PtTa4C4Sn (P3m1)

PtTa4C4Sn was derived from GeSi4C4Sn (P3m1; itself made from SiC by substitution) by replacing Si by Ta, then replacing Ge by Pt.

How was it computed?
We optimised the atoms and lattice with plane-wave r2SCAN in VASP, keeping the symmetry. For comparison we relaxed it with PBEsol (VASP) and the machine-learned potential MACE-MPA-0.

Computing times, on virtual CPUs of a shared server
Method | k-points | One run
r2SCAN (VASP) | 10×10×2 | 5.8 min on 1 CPU
PBEsol (VASP) | 10×10×2 | 2.1 min on 1 CPU
LAK (VASP) | 10×10×2 | 6.7 min on 1 CPU
MACE-MPA-0 | n/a | under 1 s on 1 CPU
One run is the wall time to compute the 10-atom cell from scratch, at fixed geometry with those k-points, plus any analysis of its bands, orbitals and charges, which differs between methods.

A machine-learned potential finds that this structure, once disturbed, distorts and gains at least 9 meV per atom. The density of states is a broadened average over interpolated bands, and can be 20% or more from the value at the Fermi level itself. The formation energy's elemental references include diamond-cubic C.

Where are the atoms?
The crystal is trigonal (P3m1). Its primitive cell in extended XYZ format, in Å:
10
Lattice="1.7951 3.1092 0 1.7951 -3.1092 0 0 0 -14.1962" pbc="T T T"
C 0 0 -13.763
C 1.795 1.036 -4.375
C 1.795 -1.036 -1.898
C 1.795 -1.036 -11.531
Ta 0 0 -11.56
Ta 1.795 -1.036 -13.754
Ta 1.795 1.036 -2.334
Ta 1.795 -1.036 -9.329
Pt 0 0 -7.884
Sn 0 0 -5.2

What does the calculation predict?
Property | Method and value
Formation energy (eV/atom) | r2SCAN gives −0.003, PBEsol gives 0.133, MACE-MPA-0 gives 0.046
Volume per atom (Å³) | r2SCAN gives 15.85, PBEsol gives 15.58, MACE-MPA-0 gives 15.68
Bulk modulus (GPa) | MACE-MPA-0 gives 124
Density of states at E_F (states/eV per atom) | r2SCAN gives 0.55, PBEsol gives 0.59

It has no band gap in r2SCAN, and the states at the Fermi level are mainly Ta d.

What is known of its stability?
At 0 K, MACE-MPA-0 finds it unstable, with imaginary vibration in a supercell of 40 atoms (down to 33i cm⁻¹).